Relaxed structures: In4AsN3

In In4AsN3, every In atom was replaced by Al, Sc or Ga. Each began in the structure of In4AsN3, and the atoms and the lattice relaxed within its symmetry.

In4AsN3 (Cm), relaxed in LDA (SIESTA):
{"group": "Cm", "cell": {"a": 13.753, "b": 3.668, "c": 6.443, "beta": 117.35}, "sites": [["As", "2a", 0.0665, 0.5, 0.8958], ["In", "2a", 0.0013, 0.5, 0.1984], ["In", "2a", 0.2455, 0, 0.5866], ["In", "2a", 0.2719, 0.5, 0.0954], ["In", "2a", 0.4741, 0.5, 0.611], ["N", "2a", 0.0605, 0, 0.4016], ["N", "2a", 0.2977, 0.5, 0.4646], ["N", "2a", 0.3226, 0, 0.9866]]}

Al4AsN3 (Cm), relaxed in LDA (SIESTA):
{"group": "Cm", "cell": {"a": 12.121, "b": 3.301, "c": 5.722, "beta": 116.66}, "sites": [["Al", "2a", 0.0271, 0, 0.3964], ["Al", "2a", 0.2243, 0, 0.8998], ["Al", "2a", 0.254, 0.5, 0.4143], ["Al", "2a", 0.4999, 0, 0.7965], ["As", "2a", 0.4342, 0, 0.1092], ["N", "2a", 0.176, 0.5, 0.0035], ["N", "2a", 0.2015, 0, 0.5341], ["N", "2a", 0.4429, 0.5, 0.6062]]}

Sc4AsN3 (Cm), unstable to distortion according to a learned potential, relaxed in PBEsol (VASP):
{"group": "Cm", "cell": {"a": 12.054, "b": 3.805, "c": 7.314, "beta": 127.27}, "sites": [["As", "2a", 0.0452, 0.5, 0.8838], ["N", "2a", 0.0215, 0, 0.3638], ["N", "2a", 0.2692, 0.5, 0.4949], ["N", "2a", 0.3189, 0, 0.9613], ["Sc", "2a", 0.0457, 0.5, 0.2429], ["Sc", "2a", 0.2644, 0, 0.6316], ["Sc", "2a", 0.3024, 0.5, 0.0572], ["Sc", "2a", 0.4727, 0.5, 0.6044]]}

Sc4AsN3 (Cm), unstable to distortion according to a learned potential, relaxed in LDA (SIESTA):
{"group": "Cm", "cell": {"a": 11.884, "b": 3.744, "c": 7.176, "beta": 126.66}, "sites": [["As", "2a", 0.0426, 0.5, 0.8821], ["N", "2a", 0.0245, 0, 0.3658], ["N", "2a", 0.2705, 0.5, 0.4836], ["N", "2a", 0.3157, 0, 0.9626], ["Sc", "2a", 0.0444, 0.5, 0.2393], ["Sc", "2a", 0.2645, 0, 0.6293], ["Sc", "2a", 0.2999, 0.5, 0.0691], ["Sc", "2a", 0.4779, 0.5, 0.6082]]}

Ga4AsN3 (Cm), relaxed in LDA (SIESTA):
{"group": "Cm", "cell": {"a": 12.552, "b": 3.343, "c": 5.864, "beta": 117.42}, "sites": [["As", "2a", 0.4347, 0, 0.1048], ["Ga", "2a", 0.0004, 0.5, 0.8007], ["Ga", "2a", 0.0254, 0, 0.3928], ["Ga", "2a", 0.2283, 0, 0.9039], ["Ga", "2a", 0.2539, 0.5, 0.416], ["N", "2a", 0.177, 0.5, 0.0081], ["N", "2a", 0.2001, 0, 0.5334], ["N", "2a", 0.4402, 0.5, 0.6004]]}

Sc4AsN3 (Cm), held on the lattice of In4AsN3, relaxed in r2SCAN (VASP):
{"group": "Cm", "cell": {"a": 13.785, "b": 3.711, "c": 6.465, "beta": 117.22}, "sites": [["As", "2a", 0.415, 0, 0.0975], ["N", "2a", 0.0162, 0, 0.6808], ["N", "2a", 0.1762, 0.5, 0.0262], ["N", "2a", 0.1933, 0, 0.5013], ["Sc", "2a", 0.0081, 0.5, 0.8226], ["Sc", "2a", 0.0228, 0, 0.3739], ["Sc", "2a", 0.1993, 0, 0.8775], ["Sc", "2a", 0.2292, 0.5, 0.3801]]}

Sc4AsN3 (Cm), held on the lattice of In4AsN3, relaxed in PBEsol (VASP):
{"group": "Cm", "cell": {"a": 13.792, "b": 3.675, "c": 6.462, "beta": 117.29}, "sites": [["As", "2a", 0.0853, 0.5, 0.905], ["N", "2a", 0.3082, 0.5, 0.4999], ["N", "2a", 0.3238, 0, 0.9736], ["N", "2a", 0.4803, 0.5, 0.3157], ["Sc", "2a", 0.2737, 0, 0.6221], ["Sc", "2a", 0.3011, 0.5, 0.1227], ["Sc", "2a", 0.4769, 0.5, 0.6246], ["Sc", "2a", 0.4907, 0, 0.1765]]}

Sc4AsN3 (Cm), held on the lattice of In4AsN3, relaxed in LDA (SIESTA):
{"group": "Cm", "cell": {"a": 13.748, "b": 3.67, "c": 6.441, "beta": 117.34}, "sites": [["As", "2a", 0.0829, 0.5, 0.9055], ["N", "2a", 0.31, 0.5, 0.5002], ["N", "2a", 0.3229, 0, 0.9736], ["N", "2a", 0.4786, 0.5, 0.3133], ["Sc", "2a", 0.2778, 0, 0.6241], ["Sc", "2a", 0.3001, 0.5, 0.1222], ["Sc", "2a", 0.4782, 0.5, 0.6243], ["Sc", "2a", 0.4895, 0, 0.1768]]}
